Relaxed structures: PrSn2

Films of PrSn2 with (100) faces were cut to different thicknesses. Each has the bulk's composition, and bare surfaces. The in-plane lattice was held at the bulk's, and all atoms relaxed.

PrSn2 (Cmmm), spin-polarized, relaxed in PBEsol:
{"group": "Cmmm", "cell": {"a": 4.525, "b": 14.795, "c": 4.645}, "sites": [["Pr", "4i", 0, 0.3501, 0], ["Sn", "2a", 0, 0, 0], ["Sn", "2c", 0, 0.5, 0.5], ["Sn", "4j", 0, 0.1748, 0.5]]}

PrSn2 (Cmmm), spin-polarized, relaxed in r2SCAN:
{"group": "Cmmm", "cell": {"a": 4.602, "b": 15.211, "c": 4.749}, "sites": [["Pr", "4i", 0, 0.3514, 0], ["Sn", "2a", 0, 0, 0], ["Sn", "2c", 0, 0.5, 0.5], ["Sn", "4j", 0, 0.1772, 0.5]]}

The (100) surface of PrSn2 (Cmmm), 4.5 Å film, spin-polarized, relaxed in PBEsol:
12
Lattice="4.6449 0 0 0 14.7945 0 0 0 15.2624" pbc="T T F"
Sn 0 7.397 6.265
Pr 0 2.378 6.39
Pr 0 12.416 6.39
Sn 2.322 4.777 6.563
Sn 2.322 10.017 6.563
Sn 2.322 0 6.844
Sn 2.322 7.397 8.418
Sn 2.322 2.62 8.7
Sn 2.322 12.174 8.7
Pr 0 5.019 8.873
Pr 0 9.776 8.873
Sn 0 0 8.997
